Computed properties of Ta2RuN (P-6m2)

Ta2RuN was derived from Mo2RuN (P-6m2) by replacing Mo by Ta.

We optimised the atoms and lattice with plane-wave r2SCAN in our DFT code, keeping the symmetry. For comparison we relaxed it with the hybrid HSE06 (our DFT code).

Computing times, on virtual CPUs of a shared AMD EPYC server
Method | k-points | One run
r2SCAN (our DFT code) | 15×15×5 | 29 s on 1 CPU
MS-PBEl (VASP) | 15×15×5 | not given
r2SCAN+rVV10 (our DFT code) | 15×15×5 | 16 s on 1 CPU
HSE06 (our DFT code) | 12×12×4 | 57 s on 2 CPUs
HSEsol (our DFT code) | 12×12×4 | 53 s on 2 CPUs
PBEsol+DMFT (w2dynamics) | 24×24×8 | not given
One run is the wall time to compute the 4-atom cell from scratch, at fixed geometry with those k-points, plus any analysis of its bands, orbitals and charges, which differs between methods. DMFT's k-points and times are for primitive cells, which can have fewer atoms, and one run covers its bands and all the iterations of its loop.

The plasma energy is the unscreened one, from the bands' slopes on the Fermi surface, which was sampled on a fine grid of its own, and not on the k-mesh. It is not the plasmon's energy, which is shifted by transitions between bands. Among metals that have been measured, Drude fits to optical data mostly come within 10% of such values for simple and noble metals. They are up to about 40% lower for transition metals and their compounds, and lower still for strongly correlated ones. The mean over directions is a root mean square, and can be far from the value in any one direction: here the values in the basal plane and along c differ by a factor of up to 2.1. Spin-orbit coupling can matter with Ta: in tests on metals with 5d elements, it lowered the plasma energy by 5% typically and 17% at most. The product ρλ of resistivity and mean free path follows from the Fermi surface alone, which was sampled on a fine grid of its own, and not on the k-mesh. It assumes one mean free path λ for all electrons, and gives neither ρ nor λ by itself. The smaller it is, the less resistivity a thin film's or wire's surfaces add. As a guide to real films it is rough: among metals that have been measured, fits to resistivity against thickness match it for some, and are larger for most, at times tenfold. The mean over directions is a harmonic one, and can be far from the value in any one direction: here the values in the basal plane and along c differ by a factor of up to 4.0. Spin-orbit coupling can matter with Ta: in tests on W and Pt, it raised ρλ by 10 to 25%. HSE06 tends to make a metal's bands too wide and its moments too large, so a GGA is often nearer to measurement.

The crystal is hexagonal (P-6m2). Its primitive cell in POSCAR format:
Ta2RuN
1.0
2.9318 0 0
-1.4659 2.539 0
0 0 7.261
N Ta Ru
1 2 1
Direct
0.6667 0.3333 0.5
0 0 0.3022
0 0 0.6978
0.3333 0.6667 0

At 0 K, PBEsol in our DFT code finds it unstable, with imaginary vibration at the zone centre (down to 85i cm⁻¹).

Property | r2SCAN | HSE06
Formation energy (eV/atom) | −0.538 | −0.515
Volume per atom (Å³) | 13.51 | 13.41
Drude plasma energy (mean over directions), in eV | 4.55 | n/a
Resistivity times mean free path, ρλ (mean over directions), in 10⁻¹⁶ Ω m² | 9.29 | n/a

It has no band gap in r2SCAN, and the states at the Fermi level are mainly Ta d and Ru d. It has none in HSE06 or HSEsol either. Dynamical mean-field theory (PBEsol+DMFT in w2dynamics; U = 4.8 eV and J = 0.62 eV on Ru d; a static U of 6 eV on N p) describes the paramagnet at 600 K. Such results depend on U and J, and some true Mott insulators stay metals. The paramagnet is a Fermi liquid. It has a mass enhancement of 1.1 and no large unscreened d moment.